Crystal record: PtIr3SiGe3 (Pm)

This crystal was derived from PtNi3SiGe3 (Pm; itself made from NiGe by substitution) by replacing Ni by Ir.

Method
Structure relaxed by PBE in a DFT program. Relaxed separately: the machine-learned potential SevenNet-l3i5.

Computing times, on virtual CPUs of a shared Intel Xeon (Granite Rapids) server
Method | k-points | One run
PBE | 6×10×6 | 2.3 min on 2 CPUs
r2SCAN | 6×10×6 | 4.8 min on 4 CPUs
SevenNet-l3i5 | n/a | under 1 s on 1 CPU
One run is the wall time to compute the 8-atom cell from scratch, at fixed geometry with those k-points, plus any analysis of its bands, orbitals and charges, which differs between methods.

The density of states is a broadened average over interpolated bands, and can be 20% or more from the value at the Fermi level itself.

Structure
The crystal is monoclinic (Pm). Its primitive cell in extended XYZ format, in Å:
8
Lattice="5.5931 0 -0.0136 0 3.5807 0 -0.0141 0 6.3162" pbc="T T T"
Si 3.889 0 0.527
Ir 2.822 1.79 1.779
Ir 5.541 0 5.08
Ir 5.561 1.79 1.251
Ge 1.698 1.79 5.84
Ge 1.036 0 2.648
Ge 4.576 1.79 3.619
Pt 2.787 0 4.453

Properties
Property | Method and value
Formation energy (eV/atom) | PBE gives −0.450, SevenNet-l3i5 gives −0.452
Volume per atom (Å³) | PBE gives 15.81, SevenNet-l3i5 gives 15.83
Bulk modulus (GPa) | SevenNet-l3i5 gives 173
Density of states at E_F (states/eV per atom) | PBE gives 0.33

It has no band gap in PBE.

Stability
At 0 K, SevenNet-l3i5 finds no imaginary vibration in a supercell of 64 atoms.